Hf2Ti2Se7Te (Pm)

The starting structure is that of HfSe2 (P-3m1), with 1/8 of the Se replaced by Te and 1/2 of the Hf replaced by Ti in one ordered arrangement.

The geometry is from r2SCAN+D3(BJ) (our DFT code, 500 eV cutoff) under symmetry constraints. Single-point runs followed with the hybrid HSE06+D3(BJ) (our DFT code). Values from rVV10 (our DFT code) follow a separate relaxation.

Computing times, on virtual CPUs of a shared AMD EPYC server
Method | k-points | One run
r2SCAN+D3(BJ) (our DFT code) | 5×9×3 | 3 min on 4 CPUs
r2SCAN+D3(BJ) (VASP) | 5×9×3 | not given
rVV10 (our DFT code) | 5×9×3 | 2.3 min on 2 CPUs
r2SCAN (our DFT code) | 5×9×3 | 1.8 min on 2 CPUs
SCAN+rVV10 (VASP) | 5×9×3 | not given
HSE06+D3(BJ) (our DFT code) | 5×9×3 | 2.2 min on 12 CPUs
One run is the wall time to compute the 12-atom cell from scratch, at fixed geometry with those k-points, plus any analysis of its bands, orbitals and charges, which differs between methods.

HSE06+D3(BJ) tends to make a metal's bands too wide and its moments too large, so a GGA is often nearer to measurement. The density of states is a broadened average over interpolated bands, and can be 20% or more from the value at the Fermi level itself.

Method | Formation energy (eV/atom) | Volume per atom (Å³) | Density of states within 0.4 eV of E_F (states/eV per atom)
r2SCAN+D3(BJ) | −1.340 | 24.33 | 0.28
HSE06+D3(BJ) | n/a | n/a | 0.15
rVV10 | −1.101 | 24.92 | 0.37

It has no band gap in r2SCAN+D3(BJ). It has none in HSE06+D3(BJ) either.

The crystal is monoclinic (Pm). Its primitive cell in POSCAR format:
Hf2Ti2Se7Te
1.0
6.2414 0 0.0003
0 3.667 0
0.0003 0 12.7581
Ti Se Te Hf
2 7 1 2
Direct
0.998 0 0.0032
0.9971 0 0.4948
0.2373 0.5 0.9238
0.7465 0 0.8399
0.7656 0.5 0.5783
0.2415 0.5 0.4171
0.7449 0 0.3363
0.2459 0 0.1624
0.752 0.5 0.0791
0.2873 0 0.6611
0.9899 0.5 0.7548
0.9939 0.5 0.2491